Computed properties of Y2Re4Si2BC (C2/m)

Y2Re4Si2BC was modelled from YRe2SiC (Cmcm) by replacing 50% of the C by B in an ordered pattern.

PBEsol: plane-wave DFT (VASP), gave the structure
MACE-MPA-0: machine-learned potential, relaxed for itself
RPBE: plane-wave DFT (GPAW), relaxed for itself

Computing times, on virtual CPUs of a shared server
Method | k-points | One run
PBEsol (VASP) | 9×9×5 | not given
RPBE (GPAW) | 9×9×5 | 4.3 min on 8 CPUs
r2SCAN+rVV10 (VASP) | 9×9×5 | not given
MACE-MPA-0 | n/a | under 1 s on 1 CPU
One run is the wall time to compute the 10-atom cell from scratch, at fixed geometry with those k-points, plus any analysis of its bands, orbitals and charges, which differs between methods.

The density of states is a broadened average over interpolated bands, and can be 20% or more from the value at the Fermi level itself. The formation energy's elemental references include diamond-cubic C.

Method | Formation energy (eV/atom) | Volume per atom (Å³) | Bulk modulus (GPa) | Density of states within 0.4 eV of E_F (states/eV per atom)
PBEsol | −0.477 | 15.65 | n/a | 0.47
MACE-MPA-0 | −0.501 | 16.00 | 177 | n/a
RPBE | −0.469 | 16.23 | n/a | 0.48

It has no band gap in PBEsol, and the states at the Fermi level are mainly Re d.

At 0 K, MACE-MPA-0 finds no imaginary vibration in a supercell of 80 atoms.

data_Y2Re4Si2BC
_symmetry_space_group_name_H-M 'C2/m'
_symmetry_Int_Tables_number 12
_cell_length_a 10.889
_cell_length_b 3.96
_cell_length_c 7.26
_cell_angle_alpha 90
_cell_angle_beta 90.84
_cell_angle_gamma 90
loop_
_atom_site_label
_atom_site_fract_x
_atom_site_fract_y
_atom_site_fract_z
B1 0 0 0
C1 0 0 0.5
Si1 0.2624 0 0.2648
Y1 0.5417 0 0.2534
Re1 0.8153 0 0.0591
Re2 0.17 0 0.5695